Relaxed structures: Al2Cu

Films of Al2Cu with (110) faces were cut to different thicknesses. Each has the bulk's composition, and bare surfaces. The in-plane lattice was held at the bulk's, and all atoms relaxed.

The (110) surface of Al2Cu (Fm-3m), 4.0 Å film, relaxed in PBEsol (Quantum ESPRESSO):
6
Lattice="5.7222 0 0 0 4.0462 0 0 0 15.0224" pbc="T T F"
Cu 0 2.023 6.469
Al 1.431 0 6.555
Al 4.291 0 6.555
Al 1.43 2.023 8.467
Al 4.292 2.023 8.467
Cu 2.861 0 8.553

The (110) surface of Al2Cu (Fm-3m), 6.1 Å film, relaxed in PBEsol (Quantum ESPRESSO):
9
Lattice="5.7222 0 0 0 4.0462 0 0 0 17.0448" pbc="T T F"
Al 1.435 0 6.512
Al 4.288 0 6.512
Cu 0 2.023 6.513
Cu 2.861 0 8.522
Al 1.433 2.023 8.522
Al 4.289 2.023 8.522
Al 1.435 0 10.533
Al 4.288 0 10.533
Cu 0 2.023 10.532

The (110) surface of Al2Cu (Fm-3m), 8.1 Å film, relaxed in PBEsol (Quantum ESPRESSO):
12
Lattice="5.7222 0 0 0 4.0462 0 0 0 19.0673" pbc="T T F"
Al 1.45 0 6.5
Al 4.272 0 6.5
Cu 0 2.023 6.492
Cu 2.861 0 8.544
Al 1.438 2.023 8.501
Al 4.285 2.023 8.501
Cu 0 2.023 10.523
Al 1.424 0 10.566
Al 4.299 0 10.566
Cu 2.861 0 12.576
Al 1.411 2.023 12.567
Al 4.311 2.023 12.567

The (110) surface of Al2Cu (Fm-3m), 10.1 Å film, relaxed in PBEsol (Quantum ESPRESSO):
15
Lattice="5.7222 0 0 0 4.0462 0 0 0 21.0897" pbc="T T F"
Al 1.425 0 6.533
Al 4.297 0 6.533
Cu 0 2.023 6.504
Cu 2.861 0 8.547
Al 1.433 2.023 8.512
Al 4.289 2.023 8.512
Al 1.399 0 10.545
Al 4.323 0 10.545
Cu 0 2.023 10.545
Cu 2.861 0 12.543
Al 1.433 2.023 12.578
Al 4.289 2.023 12.578
Al 1.425 0 14.557
Al 4.297 0 14.557
Cu 0 2.023 14.586
